Relaxed structures: Ca2Ag

Films of Ca2Ag with (10-10) faces were cut to different thicknesses. Each has the bulk's composition, and bare surfaces. The in-plane lattice was held at the bulk's, and all atoms relaxed.

The (10-10) surface of Ca2Ag (P-62m), 7.1 Å film, relaxed in r2SCAN:
9
Lattice="8.2568 0 0 0 4.6625 0 0 0 18.777" pbc="T T F"
Ca 6.274 0 6.567
Ca 2.955 2.331 7.365
Ag 8.149 2.331 7.365
Ca 0.725 0 9.389
Ag 3.964 0 9.389
Ca 5.967 2.331 9.389
Ca 2.955 2.331 11.412
Ag 8.149 2.331 11.412
Ca 6.274 0 12.21

The (10-10) surface of Ca2Ag (P-62m), 7.1 Å film, relaxed in PBEsol:
9
Lattice="8.164 0 0 0 4.5757 0 0 0 18.777" pbc="T T F"
Ca 6.183 0 6.606
Ca 2.93 2.288 7.399
Ag 8.066 2.288 7.372
Ca 0.706 0 9.389
Ag 3.923 0 9.389
Ca 5.915 2.288 9.389
Ca 2.93 2.288 11.378
Ag 8.066 2.288 11.405
Ca 6.183 0 12.171

The (10-10) surface of Ca2Ag (P-62m), 14.1 Å film, relaxed in r2SCAN:
18
Lattice="8.2568 0 0 0 4.6625 0 0 0 25.8472" pbc="T T F"
Ca 6.354 0 6.565
Ca 3.021 2.331 7.237
Ag 8.24 2.331 7.415
Ag 4.069 0 9.13
Ca 6.118 2.331 9.436
Ca 0.714 0 9.456
Ca 2.98 2.331 11.087
Ag 8.184 2.331 11.827
Ca 5.733 0 12.296
Ca 1.604 0 13.551
Ag 4.056 2.331 14.02
Ca 7.109 2.331 14.76
Ca 4.843 0 16.391
Ca 1.989 2.331 16.411
Ag 8.197 0 16.718
Ag 4.111 2.331 18.432
Ca 7.149 2.331 18.61
Ca 2.225 0 19.282

The (10-10) surface of Ca2Ag (P-62m), 14.1 Å film, relaxed in PBEsol:
18
Lattice="8.164 0 0 0 4.5757 0 0 0 25.8472" pbc="T T F"
Ca 6.28 0 6.653
Ca 2.995 2.288 7.303
Ag 8.159 2.288 7.479
Ag 4.023 0 9.169
Ca 0.698 0 9.499
Ca 6.047 2.288 9.485
Ca 2.947 2.288 11.098
Ag 8.086 2.288 11.845
Ca 5.667 0 12.311
Ca 1.586 0 13.536
Ag 4.004 2.288 14.002
Ca 7.029 2.288 14.75
Ca 4.78 0 16.348
Ca 1.965 2.288 16.362
Ag 8.105 0 16.678
Ag 4.077 2.288 18.368
Ca 7.077 2.288 18.544
Ca 2.198 0 19.194

The (10-10) surface of Ca2Ag (P-62m), 21.2 Å film, relaxed in r2SCAN:
27
Lattice="8.2568 0 0 0 4.6625 0 0 0 32.9174" pbc="T T F"
Ca 6.384 0 6.541
Ca 3.038 2.331 7.22
Ag 0.005 2.331 7.39
Ag 4.088 0 9.119
Ca 0.734 0 9.441
Ca 6.13 2.331 9.403
Ca 3.008 2.331 11.07
Ag 8.211 2.331 11.745
Ca 5.734 0 12.261
Ca 1.655 0 13.548
Ag 4.082 2.331 14.029
Ca 7.144 2.331 14.63
Ca 4.844 0 16.459
Ag 8.219 0 16.459
Ca 2.106 2.331 16.459
Ca 7.144 2.331 18.288
Ag 4.082 2.331 18.888
Ca 1.655 0 19.369
Ca 5.734 0 20.656
Ag 8.211 2.331 21.172
Ca 3.008 2.331 21.847
Ca 0.734 0 23.476
Ca 6.13 2.331 23.514
Ag 4.088 0 23.798
Ag 0.005 2.331 25.528
Ca 3.038 2.331 25.697
Ca 6.384 0 26.377

The (10-10) surface of Ca2Ag (P-62m), 21.2 Å film, relaxed in PBEsol:
27
Lattice="8.164 0 0 0 4.5757 0 0 0 32.9174" pbc="T T F"
Ca 6.302 0 6.659
Ca 3.011 2.288 7.313
Ag 0.014 2.288 7.477
Ag 4.042 0 9.186
Ca 0.72 0 9.506
Ca 6.062 2.288 9.482
Ca 2.976 2.288 11.113
Ag 8.117 2.288 11.797
Ca 5.67 0 12.307
Ca 1.642 0 13.571
Ag 4.031 2.288 14.051
Ca 7.066 2.288 14.655
Ca 4.786 0 16.459
Ag 8.129 0 16.459
Ca 2.076 2.288 16.459
Ca 7.066 2.288 18.262
Ag 4.031 2.288 18.866
Ca 1.642 0 19.347
Ca 5.67 0 20.611
Ag 8.117 2.288 21.121
Ca 2.976 2.288 21.805
Ca 0.72 0 23.412
Ca 6.062 2.288 23.435
Ag 4.042 0 23.732
Ag 0.014 2.288 25.44
Ca 3.011 2.288 25.604
Ca 6.302 0 26.259
